Relaxed structures: TiH2

In TiH2, every Ti atom was replaced by Cr, Zr or Hf. Each began in the structure of TiH2, and the atoms and the lattice relaxed within its symmetry.

CrH2 (Fm-3m), spin-polarized, not the ground state, relaxed in r2SCAN (VASP) (doubtful):
{"group": "Fm-3m", "cell": {"a": 4.355}, "sites": [["Cr", "4a", 0, 0, 0], ["H", "8c", 0.25, 0.25, 0.25]]}

ZrH2 (Fm-3m), unstable to distortion according to a learned potential, relaxed in PBE (GPAW):
{"group": "Fm-3m", "cell": {"a": 4.796}, "sites": [["H", "8c", 0.25, 0.25, 0.25], ["Zr", "4a", 0, 0, 0]]}

HfH2 (Fm-3m), unstable to distortion according to a learned potential, relaxed in PBE (GPAW):
{"group": "Fm-3m", "cell": {"a": 4.73}, "sites": [["H", "8c", 0.25, 0.25, 0.25], ["Hf", "4a", 0, 0, 0]]}

HfH2 (Fm-3m), unstable to distortion according to a learned potential, relaxed in r2SCAN (VASP):
{"group": "Fm-3m", "cell": {"a": 4.692}, "sites": [["H", "8c", 0.25, 0.25, 0.25], ["Hf", "4a", 0, 0, 0]]}

ZrH2 (Fm-3m), held on the lattice of TiH2, relaxed in PBE (GPAW):
{"group": "Fm-3m", "cell": {"a": 4.42}, "sites": [["H", "8c", 0.25, 0.25, 0.25], ["Zr", "4a", 0, 0, 0]]}

ZrH2 (Fm-3m), held on the lattice of TiH2, relaxed in PBEsol (VASP):
{"group": "Fm-3m", "cell": {"a": 4.376}, "sites": [["H", "8c", 0.25, 0.25, 0.25], ["Zr", "4a", 0, 0, 0]]}

ZrH2 (Fm-3m), held on the lattice of TiH2, relaxed in r2SCAN (VASP):
{"group": "Fm-3m", "cell": {"a": 4.409}, "sites": [["H", "8c", 0.25, 0.25, 0.25], ["Zr", "4a", 0, 0, 0]]}
